Orthorhombic Ni2AlGe3 from first principles

The starting structure is a calculated one, made by putting other elements into a structure from the Materials Project or the Crystallography Open Database and relaxing it with the learned potential PET-OMat.

How was it computed?
Structure relaxed by r2SCAN in our DFT code. Also run on that structure: the hybrid HSEsol+SOC (our DFT code). Relaxed separately: the hybrid HSE06 (our DFT code) and PBEsol (our DFT code).

Computing times, on virtual CPUs of a shared Intel Xeon server
Method | k-points | One run
r2SCAN (our DFT code) | 6×6×5 | 2.2 min on 1 CPU
r2SCAN (GPAW) | 6×6×5 | not given
PBEsol (our DFT code) | 6×6×5 | 82 s on 1 CPU
MS1 (VASP) | 6×6×5 | not given
r2SCAN (our DFT code, second run) | 6×6×5 | 82 s on 1 CPU
HSEsol+SOC (our DFT code) | 6×6×5 | 12 min on 16 CPUs
HSE06 (our DFT code) | 6×6×5 | 2.2 min on 6 CPUs
One run is the wall time to compute the 12-atom cell from scratch, at fixed geometry with those k-points, plus any analysis of its bands, orbitals and charges, which differs between methods.

The properties listed below are for a state with no moment on Ni. HSE06 tends to make a metal's bands too wide and its moments too large, so a GGA is often nearer to measurement. HSEsol+SOC tends to make a metal's bands too wide and its moments too large, so a GGA is often nearer to measurement. HSEsol is HSE06's screened hybrid on PBEsol in place of PBE. The density of states is a broadened average over interpolated bands, and can be 20% or more from the value at the Fermi level itself.

Where are the atoms?
data_Ni2AlGe3
_symmetry_space_group_name_H-M 'C2221'
_symmetry_Int_Tables_number 20
_cell_length_a 5.656
_cell_length_b 10.735
_cell_length_c 5.661
_cell_angle_alpha 90
_cell_angle_beta 90
_cell_angle_gamma 90
loop_
_atom_site_label
_atom_site_fract_x
_atom_site_fract_y
_atom_site_fract_z
Al1 0.2523 0 0
Ni1 0 0.1329 0.25
Ni2 0 0.3663 0.25
Ge1 0.7536 0 0
Ge2 0.3446 0.2455 0.0939

What does the calculation predict?
Property | r2SCAN | HSE06 | PBEsol | HSEsol+SOC
Formation energy (eV/atom) | −0.261 | −0.319 | −0.360 | n/a
Volume per atom (Å³) | 14.32 | 14.23 | 14.23 | n/a
Density of states within 0.4 eV of E_F (states/eV per atom) | 0.25 | 0.20 | 0.27 | 0.21

It has no band gap in r2SCAN. It has none in HSEsol+SOC or HSE06 either.

What is known of its stability?
At 0 K, the machine-learned potential SevenNet-l3i5 finds no imaginary vibration at the zone centre.